Relaxed structures: Ge2SiC

In Ge2SiC, a fraction x of the Ge atoms was replaced by Sn. Every composition used one cell of 12 atoms with 6 of these sites, and the atoms and the lattice relaxed.

Ge2SiC (R3m), relaxed in r2SCAN (our DFT code):
{"group": "R3m", "cell": {"a": 3.58, "c": 17.918}, "sites": [["C", "3a", 0, 0, 0.0017], ["Ge", "3a", 0, 0, 0.1133], ["Ge", "3a", 0, 0, 0.6345], ["Si", "3a", 0, 0, 0.5007]]}

Ge2SiC (started in R3m), relaxed in PBEsol (our DFT code) (doubtful: it relaxed to a cell whose proportions differ from the given one's by over 8%):
{"group": "Cm", "cell": {"a": 6.162, "b": 3.555, "c": 6.34, "beta": 108.94}, "sites": [["C", "2a", 0.4987, 0.5, 0.9961], ["Ge", "2a", 0.3651, 0, 0.0953], ["Ge", "2a", 0.3878, 0.5, 0.6634], ["Si", "2a", 0.4984, 0, 0.4952]]}

Ge2SiC (started in R3m), relaxed in GAM (VASP):
{"group": "Cm", "cell": {"a": 6.285, "b": 3.627, "c": 6.38, "beta": 109.17}, "sites": [["C", "2a", 0.002, 0, 0.0063], ["Ge", "2a", 0.1135, 0, 0.3402], ["Ge", "2a", 0.1341, 0.5, 0.9026], ["Si", "2a", 0.0003, 0.5, 0.5009]]}

Ge2SiC (started in R3m), relaxed in HSE06 (our DFT code):
{"group": "Cm", "cell": {"a": 6.184, "b": 3.571, "c": 6.318, "beta": 109.03}, "sites": [["C", "2a", 0.4984, 0.5, 0.9953], ["Ge", "2a", 0.3654, 0, 0.096], ["Ge", "2a", 0.387, 0.5, 0.661], ["Si", "2a", 0.4992, 0, 0.4977]]}

Sn2Ge4Si3C3 (P1), relaxed in PBEsol (our DFT code) (doubtful: it relaxed to a cell whose proportions differ from the given one's by over 8%):
12
Lattice="0.0053 6.3448 -0.0109 -5.4897 3.1678 -0.0173 -1.8166 1.0453 6.1547" pbc="T T T"
C -3.535 6.433 0.038
Ge -3.63 2.132 0.568
Sn -5.49 5.278 0.577
Ge -1.837 5.294 0.562
Si -3.504 2.192 2.999
Si -1.94 5.313 2.979
Si -5.519 5.131 3.125
Sn -5.454 7.43 4.009
Ge -3.653 4.227 4.086
Ge -1.854 7.326 4.097
C -3.74 4.291 6.084
C -1.823 7.248 6.101

Sn2Ge4Si3C3 (P1), relaxed in HSE06 (our DFT code):
12
Lattice="0.0049 6.3673 -0.0088 -5.5095 3.1794 -0.0126 -1.8272 1.0512 6.1336" pbc="T T T"
C -3.556 6.451 0.04
Ge -3.644 2.138 0.573
Sn -5.511 5.296 0.591
Ge -1.843 5.312 0.568
Si -3.534 2.195 3.005
Si -1.942 5.334 2.987
Si -5.536 5.159 3.134
Sn -5.48 7.456 3.994
Ge -3.667 4.242 4.056
Ge -1.86 7.36 4.064
C -3.75 4.304 6.058
C -1.835 7.284 6.073

Sn4Ge2Si3C3 (P1), relaxed in PBEsol (our DFT code) (doubtful: it relaxed to a cell whose proportions differ from the given one's by over 8%):
12
Lattice="0.0049 6.5325 -0.0112 -5.6481 3.262 -0.0146 -1.8726 1.0765 6.33" pbc="T T T"
C -1.862 3.433 0.016
C -3.652 6.467 0.018
Sn -3.744 2.184 0.606
Sn -5.66 5.43 0.593
Ge -1.869 5.466 0.564
Si -1.844 5.566 3.009
Si -3.645 2.123 3.184
Si -5.799 5.324 3.162
Sn -3.728 4.407 4.155
Ge -1.911 7.546 4.228
Sn -5.649 7.592 4.151
C -1.979 7.527 6.231

Sn4Ge2Si3C3 (P1), relaxed in GAM (VASP):
12
Lattice="0.0066 6.6735 -0.0096 -5.7745 3.3311 -0.0128 -1.9157 1.1008 6.3733" pbc="T T T"
C -1.905 3.496 0
C -3.741 6.608 0
Sn -3.827 2.222 0.634
Sn -5.788 5.551 0.625
Ge -1.914 5.576 0.582
Si -1.892 5.677 3.062
Si -3.735 2.171 3.229
Si -5.911 5.452 3.212
Sn -3.815 4.496 4.158
Ge -1.947 7.72 4.228
Sn -5.769 7.76 4.152
C -2.019 7.694 6.259

Sn4Ge2Si3C3 (P1), relaxed in HSE06 (our DFT code):
12
Lattice="0.0051 6.5534 -0.01 -5.6664 3.2723 -0.0132 -1.8795 1.081 6.3099" pbc="T T T"
C -1.869 3.435 0.013
C -3.671 6.49 0.014
Sn -3.76 2.189 0.612
Sn -5.678 5.447 0.602
Ge -1.875 5.481 0.568
Si -1.856 5.576 3.016
Si -3.665 2.132 3.187
Si -5.804 5.35 3.167
Sn -3.742 4.416 4.135
Sn -5.666 7.62 4.129
Ge -1.913 7.577 4.191
C -1.981 7.556 6.201

Sn5GeSi3C3 (Cm), relaxed in HSE06 (our DFT code):
{"group": "Cm", "cell": {"a": 6.646, "b": 11.511, "c": 6.754, "beta": 109.1}, "sites": [["C", "2a", 0.006, 0, 0.0192], ["C", "4b", 0.0011, 0.3324, 0.0007], ["Ge", "2a", 0.1109, 0, 0.3348], ["Si", "2a", 0.4791, 0, 0.4959], ["Si", "4b", 0.0086, 0.1557, 0.4985], ["Sn", "2a", 0.1331, 0.5, 0.9039], ["Sn", "4b", 0.1146, 0.3324, 0.3443], ["Sn", "4b", 0.1361, 0.1652, 0.9046]]}

Sn2SiC (Cm), relaxed in r2SCAN (our DFT code):
{"group": "Cm", "cell": {"a": 6.762, "b": 3.905, "c": 6.899, "beta": 109.06}, "sites": [["C", "2a", 0.4995, 0.5, 0.9983], ["Si", "2a", 0.4984, 0, 0.4954], ["Sn", "2a", 0.3656, 0, 0.0965], ["Sn", "2a", 0.3865, 0.5, 0.6598]]}

Sn2SiC (Cm), relaxed in PBEsol (our DFT code) (doubtful: it relaxed to a cell whose proportions differ from the given one's by over 8%):
{"group": "Cm", "cell": {"a": 6.717, "b": 3.876, "c": 6.899, "beta": 108.96}, "sites": [["C", "2a", 0.4998, 0.5, 0.9992], ["Si", "2a", 0.4977, 0, 0.4932], ["Sn", "2a", 0.3651, 0, 0.0954], ["Sn", "2a", 0.3874, 0.5, 0.6622]]}

Sn2SiC (Cm), relaxed in GAM (VASP):
{"group": "Cm", "cell": {"a": 6.868, "b": 3.965, "c": 6.955, "beta": 109.21}, "sites": [["C", "2a", 0.0012, 0, 0.0035], ["Si", "2a", 0.0008, 0.5, 0.5024], ["Sn", "2a", 0.1144, 0, 0.3431], ["Sn", "2a", 0.1337, 0.5, 0.901]]}

Sn2SiC (started in Cm), relaxed in HSE06 (our DFT code):
{"group": "R3m", "cell": {"a": 3.888, "c": 19.515}, "sites": [["C", "3a", 0, 0, 0.0006], ["Si", "3a", 0, 0, 0.5016], ["Sn", "3a", 0, 0, 0.1133], ["Sn", "3a", 0, 0, 0.6345]]}
